Relaxed structures: Mg3TiNi4

Films of Mg3TiNi4 with (110) faces were cut to different thicknesses. Each has the bulk's composition, and bare surfaces. The in-plane lattice was held at the bulk's, and all atoms relaxed.

Mg3TiNi4 (P4/mmm), relaxed in PBEsol:
{"group": "P4/mmm", "cell": {"a": 2.977, "c": 12.323}, "sites": [["Mg", "1a", 0, 0, 0], ["Mg", "2g", 0, 0, 0.253], ["Ni", "2h", 0.5, 0.5, 0.1262], ["Ni", "2h", 0.5, 0.5, 0.3914], ["Ti", "1b", 0, 0, 0.5]]}

The (110) surface of Mg3TiNi4 (P4/mmm), 4.2 Å film, relaxed in r2SCAN:
16
Lattice="12.3132 0 0 0 4.2288 0 0 0 15.0961" pbc="T T F"
Mg 0 2.114 5.914
Mg 3.067 2.114 6.379
Mg 9.247 2.114 6.379
Ti 6.157 2.114 6.457
Ni 4.82 0 6.752
Ni 7.493 0 6.752
Ni 1.244 0 6.943
Ni 11.07 0 6.943
Ni 1.244 2.114 8.153
Ni 11.07 2.114 8.153
Ni 4.82 2.114 8.344
Ni 7.493 2.114 8.344
Ti 6.157 0 8.639
Mg 3.067 0 8.717
Mg 9.247 0 8.717
Mg 0 0 9.183

The (110) surface of Mg3TiNi4 (P4/mmm), 4.2 Å film, relaxed in PBEsol:
16
Lattice="12.3233 0 0 0 4.2107 0 0 0 15.0961" pbc="T T F"
Mg 0 2.105 5.911
Mg 3.076 2.105 6.378
Mg 9.247 2.105 6.378
Ti 6.162 2.105 6.456
Ni 4.834 0 6.756
Ni 7.489 0 6.756
Ni 1.244 0 6.948
Ni 11.079 0 6.948
Ni 1.244 2.105 8.148
Ni 11.079 2.105 8.148
Ni 4.834 2.105 8.34
Ni 7.489 2.105 8.34
Ti 6.162 0 8.64
Mg 3.076 0 8.718
Mg 9.247 0 8.718
Mg 0 0 9.185

The (110) surface of Mg3TiNi4 (P4/mmm), 6.3 Å film, relaxed in r2SCAN:
24
Lattice="12.3132 0 0 0 4.2288 0 0 0 17.1923" pbc="T T F"
Mg 0 2.114 6.367
Mg 3.105 2.114 6.363
Mg 9.208 2.114 6.363
Ti 6.157 2.114 6.458
Ni 1.536 0 6.696
Ni 4.812 0 6.666
Ni 7.501 0 6.666
Ni 10.778 0 6.696
Mg 0 0 8.596
Mg 3.133 0 8.596
Ti 6.157 0 8.596
Mg 9.18 0 8.596
Ni 1.566 2.114 8.596
Ni 4.808 2.114 8.596
Ni 7.505 2.114 8.596
Ni 10.747 2.114 8.596
Ni 1.536 0 10.496
Ni 4.812 0 10.527
Ni 7.501 0 10.527
Ni 10.778 0 10.496
Ti 6.157 2.114 10.734
Mg 0 2.114 10.825
Mg 3.105 2.114 10.829
Mg 9.208 2.114 10.829

The (110) surface of Mg3TiNi4 (P4/mmm), 6.3 Å film, relaxed in PBEsol:
24
Lattice="12.3233 0 0 0 4.2107 0 0 0 17.1923" pbc="T T F"
Mg 0 2.105 6.381
Mg 3.115 2.105 6.357
Mg 9.209 2.105 6.357
Ti 6.162 2.105 6.476
Ni 1.556 0 6.722
Ni 4.832 0 6.661
Ni 7.491 0 6.661
Ni 10.767 0 6.722
Mg 0 0 8.596
Mg 3.164 0 8.596
Ti 6.162 0 8.596
Mg 9.159 0 8.596
Ni 1.592 2.105 8.596
Ni 4.83 2.105 8.596
Ni 7.493 2.105 8.596
Ni 10.731 2.105 8.596
Ni 1.556 0 10.471
Ni 4.832 0 10.532
Ni 7.491 0 10.532
Ni 10.767 0 10.471
Ti 6.162 2.105 10.716
Mg 0 2.105 10.811
Mg 3.115 2.105 10.836
Mg 9.209 2.105 10.836

The (110) surface of Mg3TiNi4 (P4/mmm), 8.4 Å film, relaxed in r2SCAN:
32
Lattice="12.3132 0 0 0 4.2288 0 0 0 19.2884" pbc="T T F"
Mg 0 2.114 6.25
Mg 3.112 2.114 6.304
Mg 9.202 2.114 6.304
Ti 6.157 2.114 6.451
Ni 1.516 0 6.748
Ni 4.795 0 6.701
Ni 7.518 0 6.701
Ni 10.797 0 6.748
Ni 1.527 2.114 8.386
Ni 10.786 2.114 8.386
Ni 4.8 2.114 8.509
Ni 7.513 2.114 8.509
Ti 6.157 0 8.615
Mg 0 0 8.714
Mg 3.09 0 8.667
Mg 9.223 0 8.667
Mg 0 2.114 10.575
Mg 3.09 2.114 10.621
Mg 9.223 2.114 10.621
Ti 6.157 2.114 10.673
Ni 4.8 0 10.78
Ni 7.513 0 10.78
Ni 1.527 0 10.902
Ni 10.786 0 10.902
Ni 1.516 2.114 12.541
Ni 10.797 2.114 12.541
Ni 4.795 2.114 12.588
Ni 7.518 2.114 12.588
Ti 6.157 0 12.837
Mg 0 0 13.039
Mg 3.112 0 12.984
Mg 9.202 0 12.984

The (110) surface of Mg3TiNi4 (P4/mmm), 8.4 Å film, relaxed in PBEsol:
32
Lattice="12.3233 0 0 0 4.2107 0 0 0 19.2884" pbc="T T F"
Mg 0 2.105 6.23
Mg 3.125 2.105 6.296
Mg 9.199 2.105 6.296
Ti 6.162 2.105 6.465
Ni 4.81 0 6.709
Ni 7.513 0 6.709
Ni 1.517 0 6.767
Ni 10.806 0 6.767
Ni 1.531 2.105 8.354
Ni 10.792 2.105 8.354
Ni 4.817 2.105 8.504
Ni 7.506 2.105 8.504
Ti 6.162 0 8.625
Mg 0 0 8.728
Mg 3.101 0 8.674
Mg 9.222 0 8.674
Mg 0 2.105 10.56
Mg 3.101 2.105 10.615
Mg 9.222 2.105 10.615
Ti 6.162 2.105 10.664
Ni 4.817 0 10.784
Ni 7.506 0 10.784
Ni 1.531 0 10.934
Ni 10.792 0 10.934
Ni 1.517 2.105 12.521
Ni 10.806 2.105 12.521
Ni 4.81 2.105 12.58
Ni 7.513 2.105 12.58
Ti 6.162 0 12.823
Mg 3.125 0 12.993
Mg 9.199 0 12.993
Mg 0 0 13.058

The (110) surface of Mg3TiNi4 (P4/mmm), 10.5 Å film, relaxed in r2SCAN:
40
Lattice="12.3132 0 0 0 4.2288 0 0 0 21.3846" pbc="T T F"
Mg 0 2.114 6.326
Mg 3.104 2.114 6.327
Mg 9.209 2.114 6.327
Ti 6.157 2.114 6.427
Ni 1.526 0 6.737
Ni 4.796 0 6.669
Ni 7.517 0 6.669
Ni 10.787 0 6.737
Ni 1.553 2.114 8.49
Ni 4.808 2.114 8.518
Ni 7.505 2.114 8.518
Ni 10.76 2.114 8.49
Mg 3.125 0 8.632
Ti 6.157 0 8.578
Mg 9.188 0 8.632
Mg 0 0 8.675
Ni 1.559 0 10.692
Ni 4.81 0 10.692
Ni 7.504 0 10.692
Ni 10.755 0 10.692
Mg 0 2.114 10.692
Mg 3.087 2.114 10.692
Ti 6.157 2.114 10.692
Mg 9.226 2.114 10.692
Mg 0 0 12.71
Mg 3.125 0 12.752
Ti 6.157 0 12.806
Mg 9.188 0 12.752
Ni 1.553 2.114 12.895
Ni 4.808 2.114 12.867
Ni 7.505 2.114 12.867
Ni 10.76 2.114 12.895
Ni 1.526 0 14.647
Ni 10.787 0 14.647
Ni 4.796 0 14.715
Ni 7.517 0 14.715
Ti 6.157 2.114 14.958
Mg 0 2.114 15.058
Mg 3.104 2.114 15.058
Mg 9.209 2.114 15.058

The (110) surface of Mg3TiNi4 (P4/mmm), 10.5 Å film, relaxed in PBEsol:
40
Lattice="12.3233 0 0 0 4.2107 0 0 0 21.3846" pbc="T T F"
Mg 0 2.105 6.337
Mg 3.115 2.105 6.33
Mg 9.208 2.105 6.33
Ti 6.162 2.105 6.44
Ni 4.813 0 6.678
Ni 7.51 0 6.678
Ni 1.534 0 6.77
Ni 10.789 0 6.77
Ni 1.567 2.105 8.485
Ni 4.83 2.105 8.517
Ni 7.494 2.105 8.517
Ni 10.756 2.105 8.485
Mg 3.146 0 8.641
Ti 6.162 0 8.589
Mg 9.177 0 8.641
Mg 0 0 8.693
Ni 1.574 0 10.692
Ni 4.828 0 10.692
Ni 7.496 0 10.692
Ni 10.75 0 10.692
Mg 0 2.105 10.692
Mg 3.101 2.105 10.692
Ti 6.162 2.105 10.692
Mg 9.223 2.105 10.692
Mg 0 0 12.692
Mg 3.146 0 12.743
Mg 9.177 0 12.743
Ti 6.162 0 12.795
Ni 1.567 2.105 12.9
Ni 4.83 2.105 12.867
Ni 7.494 2.105 12.867
Ni 10.756 2.105 12.9
Ni 1.534 0 14.615
Ni 10.789 0 14.615
Ni 4.813 0 14.706
Ni 7.51 0 14.706
Ti 6.162 2.105 14.945
Mg 0 2.105 15.048
Mg 3.115 2.105 15.055
Mg 9.208 2.105 15.055
